Relaxed structures: Na4Br3Cl

Biaxial strain was applied to Na4Br3Cl in the (001) plane. Positive strain is tensile. The atoms and the rest of the lattice relaxed, so that the only stress is the imposed one.

Na4Br3Cl (Pm-3m), relaxed in PBEsol (VASP):
{"group": "Pm-3m", "cell": {"a": 5.844}, "sites": [["Br", "3c", 0, 0.5, 0.5], ["Cl", "1a", 0, 0, 0], ["Na", "1b", 0.5, 0.5, 0.5], ["Na", "3d", 0, 0, 0.5]]}

Na4Br3Cl (Pm-3m), relaxed in LDA (GPAW):
{"group": "Pm-3m", "cell": {"a": 5.717}, "sites": [["Br", "3c", 0, 0.5, 0.5], ["Cl", "1a", 0, 0, 0], ["Na", "1b", 0.5, 0.5, 0.5], ["Na", "3d", 0, 0, 0.5]]}

Na4Br3Cl (Pm-3m), relaxed in SCAN (VASP):
{"group": "Pm-3m", "cell": {"a": 5.817}, "sites": [["Br", "3c", 0, 0.5, 0.5], ["Cl", "1a", 0, 0, 0], ["Na", "1b", 0.5, 0.5, 0.5], ["Na", "3d", 0, 0, 0.5]]}

Na4Br3Cl (Pm-3m), relaxed in optB88-vdW (SIESTA):
{"group": "Pm-3m", "cell": {"a": 5.9}, "sites": [["Br", "3c", 0, 0.5, 0.5], ["Cl", "1a", 0, 0, 0], ["Na", "1b", 0.5, 0.5, 0.5], ["Na", "3d", 0, 0, 0.5]]}

Na4Br3Cl (Pm-3m), -1% biaxial strain in the (001) plane, relaxed in r2SCAN (VASP) (doubtful):
{"group": "P4/mmm", "cell": {"a": 5.795, "c": 5.866}, "sites": [["Br", "1d", 0.5, 0.5, 0.5], ["Br", "2f", 0, 0.5, 0], ["Cl", "1b", 0, 0, 0.5], ["Na", "1a", 0, 0, 0], ["Na", "1c", 0.5, 0.5, 0], ["Na", "2e", 0, 0.5, 0.5]]}

Na4Br3Cl (Pm-3m), -1% biaxial strain in the (001) plane, relaxed in PBEsol (VASP):
{"group": "P4/mmm", "cell": {"a": 5.785, "c": 5.868}, "sites": [["Br", "1d", 0.5, 0.5, 0.5], ["Br", "2f", 0, 0.5, 0], ["Cl", "1b", 0, 0, 0.5], ["Na", "1a", 0, 0, 0], ["Na", "1c", 0.5, 0.5, 0], ["Na", "2e", 0, 0.5, 0.5]]}

Na4Br3Cl (Pm-3m), -1% biaxial strain in the (001) plane, relaxed in LDA (GPAW):
{"group": "P4/mmm", "cell": {"a": 5.66, "c": 5.74}, "sites": [["Br", "1d", 0.5, 0.5, 0.5], ["Br", "2f", 0, 0.5, 0], ["Cl", "1b", 0, 0, 0.5], ["Na", "1a", 0, 0, 0], ["Na", "1c", 0.5, 0.5, 0], ["Na", "2e", 0, 0.5, 0.5]]}

Na4Br3Cl (Pm-3m), -1% biaxial strain in the (001) plane, relaxed in SCAN (VASP):
{"group": "P4/mmm", "cell": {"a": 5.759, "c": 5.809}, "sites": [["Br", "1d", 0.5, 0.5, 0.5], ["Br", "2f", 0, 0.5, 0], ["Cl", "1b", 0, 0, 0.5], ["Na", "1a", 0, 0, 0], ["Na", "1c", 0.5, 0.5, 0], ["Na", "2e", 0, 0.5, 0.5]]}

Na4Br3Cl (Pm-3m), -1% biaxial strain in the (001) plane, relaxed in optB88-vdW (SIESTA):
{"group": "P4/mmm", "cell": {"a": 5.841, "c": 5.923}, "sites": [["Br", "1d", 0.5, 0.5, 0.5], ["Br", "2f", 0, 0.5, 0], ["Cl", "1b", 0, 0, 0.5], ["Na", "1a", 0, 0, 0], ["Na", "1c", 0.5, 0.5, 0], ["Na", "2e", 0, 0.5, 0.5]]}

Na4Br3Cl (Pm-3m), +1% biaxial strain in the (001) plane, relaxed in r2SCAN (VASP):
{"group": "P4/mmm", "cell": {"a": 5.912, "c": 5.832}, "sites": [["Br", "1d", 0.5, 0.5, 0.5], ["Br", "2f", 0, 0.5, 0], ["Cl", "1b", 0, 0, 0.5], ["Na", "1a", 0, 0, 0], ["Na", "1c", 0.5, 0.5, 0], ["Na", "2e", 0, 0.5, 0.5]]}

Na4Br3Cl (Pm-3m), +1% biaxial strain in the (001) plane, relaxed in PBEsol (VASP):
{"group": "P4/mmm", "cell": {"a": 5.902, "c": 5.82}, "sites": [["Br", "1d", 0.5, 0.5, 0.5], ["Br", "2f", 0, 0.5, 0], ["Cl", "1b", 0, 0, 0.5], ["Na", "1a", 0, 0, 0], ["Na", "1c", 0.5, 0.5, 0], ["Na", "2e", 0, 0.5, 0.5]]}

Na4Br3Cl (Pm-3m), +1% biaxial strain in the (001) plane, relaxed in LDA (GPAW):
{"group": "P4/mmm", "cell": {"a": 5.775, "c": 5.696}, "sites": [["Br", "1d", 0.5, 0.5, 0.5], ["Br", "2f", 0, 0.5, 0], ["Cl", "1b", 0, 0, 0.5], ["Na", "1a", 0, 0, 0], ["Na", "1c", 0.5, 0.5, 0], ["Na", "2e", 0, 0.5, 0.5]]}

Na4Br3Cl (Pm-3m), +1% biaxial strain in the (001) plane, relaxed in SCAN (VASP):
{"group": "P4/mmm", "cell": {"a": 5.875, "c": 5.803}, "sites": [["Br", "1d", 0.5, 0.5, 0.5], ["Br", "2f", 0, 0.5, 0], ["Cl", "1b", 0, 0, 0.5], ["Na", "1a", 0, 0, 0], ["Na", "1c", 0.5, 0.5, 0], ["Na", "2e", 0, 0.5, 0.5]]}

Na4Br3Cl (Pm-3m), +1% biaxial strain in the (001) plane, relaxed in optB88-vdW (SIESTA):
{"group": "P4/mmm", "cell": {"a": 5.959, "c": 5.879}, "sites": [["Br", "1d", 0.5, 0.5, 0.5], ["Br", "2f", 0, 0.5, 0], ["Cl", "1b", 0, 0, 0.5], ["Na", "1a", 0, 0, 0], ["Na", "1c", 0.5, 0.5, 0], ["Na", "2e", 0, 0.5, 0.5]]}

Na4Br3Cl (Pm-3m), +2% biaxial strain in the (001) plane, relaxed in r2SCAN (VASP):
{"group": "P4/mmm", "cell": {"a": 5.971, "c": 5.814}, "sites": [["Br", "1d", 0.5, 0.5, 0.5], ["Br", "2f", 0, 0.5, 0], ["Cl", "1b", 0, 0, 0.5], ["Na", "1a", 0, 0, 0], ["Na", "1c", 0.5, 0.5, 0], ["Na", "2e", 0, 0.5, 0.5]]}

Na4Br3Cl (Pm-3m), +2% biaxial strain in the (001) plane, relaxed in PBEsol (VASP):
{"group": "P4/mmm", "cell": {"a": 5.961, "c": 5.798}, "sites": [["Br", "1d", 0.5, 0.5, 0.5], ["Br", "2f", 0, 0.5, 0], ["Cl", "1b", 0, 0, 0.5], ["Na", "1a", 0, 0, 0], ["Na", "1c", 0.5, 0.5, 0], ["Na", "2e", 0, 0.5, 0.5]]}

Na4Br3Cl (Pm-3m), +2% biaxial strain in the (001) plane, relaxed in LDA (GPAW):
{"group": "P4/mmm", "cell": {"a": 5.832, "c": 5.675}, "sites": [["Br", "1d", 0.5, 0.5, 0.5], ["Br", "2f", 0, 0.5, 0], ["Cl", "1b", 0, 0, 0.5], ["Na", "1a", 0, 0, 0], ["Na", "1c", 0.5, 0.5, 0], ["Na", "2e", 0, 0.5, 0.5]]}

Na4Br3Cl (Pm-3m), +2% biaxial strain in the (001) plane, relaxed in SCAN (VASP):
{"group": "P4/mmm", "cell": {"a": 5.933, "c": 5.777}, "sites": [["Br", "1d", 0.5, 0.5, 0.5], ["Br", "2f", 0, 0.5, 0], ["Cl", "1b", 0, 0, 0.5], ["Na", "1a", 0, 0, 0], ["Na", "1c", 0.5, 0.5, 0], ["Na", "2e", 0, 0.5, 0.5]]}

Na4Br3Cl (Pm-3m), +2% biaxial strain in the (001) plane, relaxed in optB88-vdW (SIESTA):
{"group": "P4/mmm", "cell": {"a": 6.018, "c": 5.858}, "sites": [["Br", "1d", 0.5, 0.5, 0.5], ["Br", "2f", 0, 0.5, 0], ["Cl", "1b", 0, 0, 0.5], ["Na", "1a", 0, 0, 0], ["Na", "1c", 0.5, 0.5, 0], ["Na", "2e", 0, 0.5, 0.5]]}

Na4Br3Cl (Pm-3m), +2% biaxial strain in the (001) plane, other dimensions held, relaxed in r2SCAN (VASP):
{"group": "P4/mmm", "cell": {"a": 5.971, "c": 5.854}, "sites": [["Br", "1d", 0.5, 0.5, 0.5], ["Br", "2f", 0, 0.5, 0], ["Cl", "1b", 0, 0, 0.5], ["Na", "1a", 0, 0, 0], ["Na", "1c", 0.5, 0.5, 0], ["Na", "2e", 0, 0.5, 0.5]]}

Na4Br3Cl (Pm-3m), +2% biaxial strain in the (001) plane, other dimensions held, relaxed in PBEsol (VASP):
{"group": "P4/mmm", "cell": {"a": 5.961, "c": 5.844}, "sites": [["Br", "1d", 0.5, 0.5, 0.5], ["Br", "2f", 0, 0.5, 0], ["Cl", "1b", 0, 0, 0.5], ["Na", "1a", 0, 0, 0], ["Na", "1c", 0.5, 0.5, 0], ["Na", "2e", 0, 0.5, 0.5]]}

Na4Br3Cl (Pm-3m), +2% biaxial strain in the (001) plane, other dimensions held, relaxed in LDA (GPAW):
{"group": "P4/mmm", "cell": {"a": 5.832, "c": 5.718}, "sites": [["Br", "1d", 0.5, 0.5, 0.5], ["Br", "2f", 0, 0.5, 0], ["Cl", "1b", 0, 0, 0.5], ["Na", "1a", 0, 0, 0], ["Na", "1c", 0.5, 0.5, 0], ["Na", "2e", 0, 0.5, 0.5]]}

Na4Br3Cl (Pm-3m), +2% biaxial strain in the (001) plane, other dimensions held, relaxed in SCAN (VASP):
{"group": "P4/mmm", "cell": {"a": 5.933, "c": 5.817}, "sites": [["Br", "1d", 0.5, 0.5, 0.5], ["Br", "2f", 0, 0.5, 0], ["Cl", "1b", 0, 0, 0.5], ["Na", "1a", 0, 0, 0], ["Na", "1c", 0.5, 0.5, 0], ["Na", "2e", 0, 0.5, 0.5]]}

Na4Br3Cl (Pm-3m), +2% biaxial strain in the (001) plane, other dimensions held, relaxed in optB88-vdW (SIESTA):
{"group": "P4/mmm", "cell": {"a": 6.018, "c": 5.9}, "sites": [["Br", "1d", 0.5, 0.5, 0.5], ["Br", "2f", 0, 0.5, 0], ["Cl", "1b", 0, 0, 0.5], ["Na", "1a", 0, 0, 0], ["Na", "1c", 0.5, 0.5, 0], ["Na", "2e", 0, 0.5, 0.5]]}
